Magnetic moments of MgCuCrO4 (Pnma)

The starting structure is that of MgAgVO4 (Pnma), with V replaced by Cr, and Ag replaced by Cu.

VASP relaxed the atoms and the lattice in PBE+U, with PBE PAW potentials (O, Mg, Cr_pv, Cu), a 520 eV cutoff, Gaussian smearing of 0.05 eV, U = 3.7 eV on Cr d and 3×4×5 k-points along the computed cell's own vectors. r2SCAN was run once at that geometry, with no U, from the same starting spins. Its potential for Cr has the 3p shell in the core. The spins are collinear and spin–orbit coupling is left out, so no moment has an orbital part. An atom's moment is the part within a sphere round it, so the atoms' moments needn't add up to the cell's. In a test, such moments on V to Ni lay typically 0.2 to 0.4 μB from measured ordered moments. In a test, a search of spin orders like the one below ended with antiparallel spins for three in four known antiferromagnets, and with parallel ones for seven in eight ferromagnets.

Computing times, on virtual CPUs of a shared Intel Xeon server
Method | k-points | Work | Runs | Total CPU time
PBE+U (VASP) | 3×4×5 | 1 cell of 28 atoms, relaxed | 7 | 9.1 h
r2SCAN (VASP) | 3×4×5 | 1 cell of 28 atoms, fixed geometry | 1 | 1.8 h
A total includes any relaxation, mostly from another method's geometry, and further runs for band edges, spin states, other properties or references, whose cells and meshes can differ.

In a metal, r2SCAN tends to overstate moments. The PBE+U formation energy is against the pure elements, each relaxed by the same method but with no U on Cr. It includes the fitted corrections of Wang et al. (2021) that the Materials Project uses: −0.687 eV for each O and −1.999 eV for each Cr. In a test on known compounds, such values lay typically 0.05 eV per atom from measured enthalpies, and over 0.18 in one case of ten. It doesn't show whether the crystal is stable against other compounds.

Property | Method and value
Net spin moment of the 28-atom cell | PBE+U gives 4.00 μB, r2SCAN gives 4.00 μB
Formation energy | PBE+U gives −1.904 eV/atom
Volume | PBE+U gives 11.06 Å³ per atom

In PBE+U the state given has antiparallel spins that don't cancel, and no gap or one of under 0.1 eV. Its spins started with sizes of 4 μB on Cr and 1 μB on Cu. The crystal was first relaxed from a start with parallel spins, and two other patterns of signs were then tried at that geometry. The first state is the one given. The nearest other had antiparallel spins that cancel, and lay 31 meV per atom of Cr or Cu above it. An order that wasn't tried may lie lower. The relaxation kept the symmetry of the atoms and their starting spins. Any distortions of under 0.02 Å were then averaged out.

The crystal is orthorhombic, Pnma (No. 62), with a = 9.609 Å, b = 6.344 Å, c = 5.081 Å. These and the sites are of the conventional cell, and the computed one has 28 atoms.

Element | Site | Position | Spin moment in PBE+U (μB) | Spin moment in r2SCAN (μB)
O | 4c | 0.1272, 3/4, 0.1159 | −0.09 | −0.07
O | 4c | 0.1295, 1/4, 0.1726 | −0.09 | −0.04
O | 8d | 0.1219, 0.0215, 0.6622 | −0.12 | −0.07
Mg | 4a | 0, 0, 0 | 0.00 | 0.00
Cr | 4c | 0.1887, 1/4, 0.5110 | 1.89 | 1.61
Cu | 4c | 0.1772, 3/4, 0.4982 | −0.45 | −0.40